Relaxed structures: HfSnO4

One point defect at a time was put into strained HfSnO4: O vacancy (next to 1 Hf and 2 Sn); O vacancy (next to 2 Hf and 1 Sn); Sn vacancy. The perfect cell has 24 atoms. Its lattice was held, and the atoms relaxed.

HfSnO4 (Cmmm), under +3% of biaxial strain in the (001) plane ({001} on the underlying tetragonal axes), relaxed in PBEsol (VASP):
{"group": "Cmmm", "cell": {"a": 6.977, "b": 7.029, "c": 3.14}, "sites": [["Hf", "2c", 0, 0.5, 0.5], ["O", "4g", 0.1934, 0.5, 0], ["O", "4j", 0, 0.1955, 0.5], ["Sn", "2a", 0, 0, 0]]}

A neutral O vacancy (next to 1 Hf and 2 Sn) in HfSnO4 (Cmmm), under +3% of biaxial strain in the (001) plane ({001} on the underlying tetragonal axes), 24-atom cell, relaxed in PBEsol (VASP):
{"group": "Imm2", "cell": {"a": 6.977, "b": 12.558, "c": 7.029}, "sites": [["Hf", "2a", 0, 0, 0.5225], ["Hf", "2b", 0, 0.5, 0.4928], ["Hf", "4d", 0, 0.2503, 0.5022], ["O", "2a", 0, 0, 0.7971], ["O", "2b", 0, 0.5, 0.1902], ["O", "2b", 0, 0.5, 0.8001], ["O", "4d", 0, 0.2443, 0.8075], ["O", "4d", 0, 0.2547, 0.1978], ["O", "8e", 0.1916, 0.3752, 0.5041], ["O", "8e", 0.192, 0.1232, 0.4882], ["Sn", "4d", 0, 0.1208, 0.016], ["Sn", "4d", 0, 0.3742, 0.9928]]}

A neutral O vacancy (next to 2 Hf and 1 Sn) in HfSnO4 (Cmmm), under +3% of biaxial strain in the (001) plane ({001} on the underlying tetragonal axes), 24-atom cell, relaxed in PBEsol (VASP):
{"group": "Imm2", "cell": {"a": 7.029, "b": 12.558, "c": 6.977}, "sites": [["Hf", "4d", 0, 0.1227, 0.4897], ["Hf", "4d", 0, 0.3674, 0.514], ["O", "2a", 0, 0, 0.2973], ["O", "2a", 0, 0, 0.6875], ["O", "2b", 0, 0.5, 0.655], ["O", "4d", 0, 0.2471, 0.6928], ["O", "4d", 0, 0.2497, 0.3023], ["O", "8e", 0.1966, 0.1253, 0.9922], ["O", "8e", 0.1969, 0.3754, 0.9995], ["Sn", "2a", 0, 0, 0.9923], ["Sn", "2b", 0, 0.5, 0.1006], ["Sn", "4d", 0, 0.2527, 0.9982]]}

A neutral Sn vacancy in HfSnO4 (Cmmm), under +3% of biaxial strain in the (001) plane ({001} on the underlying tetragonal axes), 24-atom cell, spin-polarized, relaxed in PBEsol (VASP):
23
Lattice="4.915 4.9519 0 -4.9891 4.952 0 0.0371 -4.9519 6.2792" pbc="T T T"
Hf -2.721 2.66 1.524
O 0.934 3.971 1.534
Hf 2.415 2.434 1.586
O -1.025 5.896 1.572
O -4.101 4.022 1.712
O -1.081 1.35 1.915
Sn -0.048 0.056 3.142
O -3.509 1.538 3.095
O -1.512 3.397 3.109
Sn 0.012 4.912 3.135
O 1.519 1.462 3.182
O 3.364 3.473 3.168
O 1.314 3.889 4.362
O 4.008 0.889 4.565
O 0.943 -0.974 4.704
O -0.996 0.971 4.742
Hf -2.544 2.441 4.691
Hf 2.636 2.259 4.753
O 1.597 -3.373 6.278
O 3.318 -1.639 6.278
O -1.521 -1.525 6.278
Sn -0.023 -0.015 6.278
O 1.489 1.507 6.278
